Relaxed structures: La3ZnO

In La3ZnO, every Zn atom was replaced by Co, Ni, Cd or Hg. Each began in the structure of La3ZnO, and the atoms and the lattice relaxed within its symmetry.

La3ZnO (Pm-3m), unstable to distortion according to a learned potential, relaxed in PBEsol (Quantum ESPRESSO):
{"group": "Pm-3m", "cell": {"a": 4.949}, "sites": [["La", "3c", 0, 0.5, 0.5], ["O", "1b", 0.5, 0.5, 0.5], ["Zn", "1a", 0, 0, 0]]}

La3ZnO (Pm-3m), unstable to distortion according to a learned potential, relaxed in WC (SIESTA):
{"group": "Pm-3m", "cell": {"a": 4.96}, "sites": [["La", "3c", 0, 0.5, 0.5], ["O", "1b", 0.5, 0.5, 0.5], ["Zn", "1a", 0, 0, 0]]}

La3CoO (Pm-3m), spin-polarized, unstable to distortion according to a learned potential, relaxed in PBEsol (Quantum ESPRESSO):
{"group": "Pm-3m", "cell": {"a": 4.886}, "sites": [["Co", "1a", 0, 0, 0], ["La", "3c", 0, 0.5, 0.5], ["O", "1b", 0.5, 0.5, 0.5]]}

La3NiO (Pm-3m), unstable to distortion according to a learned potential, relaxed in PBEsol (Quantum ESPRESSO):
{"group": "Pm-3m", "cell": {"a": 4.888}, "sites": [["La", "3c", 0, 0.5, 0.5], ["Ni", "1a", 0, 0, 0], ["O", "1b", 0.5, 0.5, 0.5]]}

La3CdO (Pm-3m), relaxed in PBEsol (Quantum ESPRESSO):
{"group": "Pm-3m", "cell": {"a": 5.009}, "sites": [["Cd", "1a", 0, 0, 0], ["La", "3c", 0, 0.5, 0.5], ["O", "1b", 0.5, 0.5, 0.5]]}

La3HgO (Pm-3m), relaxed in PBEsol (Quantum ESPRESSO):
{"group": "Pm-3m", "cell": {"a": 4.984}, "sites": [["Hg", "1a", 0, 0, 0], ["La", "3c", 0, 0.5, 0.5], ["O", "1b", 0.5, 0.5, 0.5]]}

La3HgO (Pm-3m), relaxed in WC (SIESTA):
{"group": "Pm-3m", "cell": {"a": 4.988}, "sites": [["Hg", "1a", 0, 0, 0], ["La", "3c", 0, 0.5, 0.5], ["O", "1b", 0.5, 0.5, 0.5]]}

La3CdO (Pm-3m), held on the lattice of La3ZnO, relaxed in r2SCAN (VASP):
{"group": "Pm-3m", "cell": {"a": 5.017}, "sites": [["Cd", "1a", 0, 0, 0], ["La", "3c", 0, 0.5, 0.5], ["O", "1b", 0.5, 0.5, 0.5]]}

La3CdO (Pm-3m), held on the lattice of La3ZnO, relaxed in PBEsol (Quantum ESPRESSO):
{"group": "Pm-3m", "cell": {"a": 4.949}, "sites": [["Cd", "1a", 0, 0, 0], ["La", "3c", 0, 0.5, 0.5], ["O", "1b", 0.5, 0.5, 0.5]]}
